Monoclinic CaUSi4 from first principles

This crystal was modelled from USi2 (I41/amd) by making a 2 + 2 superlattice of U and Ca (001) planes, then rearranging the Ca and U atoms into a pattern of space group C2/c.

How was it computed?
The geometry is from PBEsol (420 eV cutoff) under symmetry constraints. Values from the machine-learned potential SevenNet-0 follow a separate relaxation.

Computing times, on virtual CPUs of a shared AMD EPYC server
Method | k-points | One run
PBEsol | 6×6×6 | 87 s on 12 CPUs
SevenNet-0 | n/a | under 1 s on 1 CPU
One run is the wall time to compute the 24-atom cell from scratch, at fixed geometry with those k-points, plus any analysis of its bands, orbitals and charges, which differs between methods.

In compounds of U, Np and Pu the orbital moment opposes the spin and is usually the larger, so a spin moment doesn't compare with a measured moment. Several 5f metals to which DFT gives moments, such as δ-Pu and UAl2, really have no magnetic order. Spin-orbit coupling is left out of the properties listed below, though it is strong in a 5f shell. PBEsol: Without a Hubbard U, the 5f levels lie too near the Fermi level, and PBEsol's volumes for magnetic 5f compounds are typically 4 to 5% below the measured ones. Bulk CaUSi4 (C2/c order) was computed with parallel spins. At its relaxed geometry under PBEsol, the lower of two antiparallel starts ends within 15 meV per magnetic atom, so the true order is left open. The k-mesh alone can make changes of about 3% in the density of states, so its trend here is hardly resolved.

Where are the atoms?
Monoclinic, C2/c (No. 15), with a = 7.964 Å, b = 7.965 Å, c = 14.445 Å, β = 105.5°
Si 8f (0.146, 0.132, 0.2915), 8f (0.354, 0.124, 0.2072), 8f (0.233, 0.126, 0.4572), 8f (0.273, 0.125, 0.0414)
Ca 8f (0.061, 0.122, 0.6250)
U 8f (0.061, 0.378, 0.1250)

What does the calculation predict?
Method | Formation energy (eV/atom) | Spin moment per atom (μB) | Volume per atom (Å³) | Bulk modulus (GPa)
PBEsol | −0.315 | 0.39 | 18.40 | n/a
SevenNet-0 | −0.348 | n/a | 19.16 | 80

It has no band gap in PBEsol, and the states at the Fermi level are mainly U f. r2SCAN in a DFT program has no result, as it didn't converge within the allowed steps.

What is known of its stability?
At 0 K, SevenNet-0 finds no imaginary vibration at the zone centre. In PBEsol another ordering, of space group Pmma, lies 19 meV/atom lower.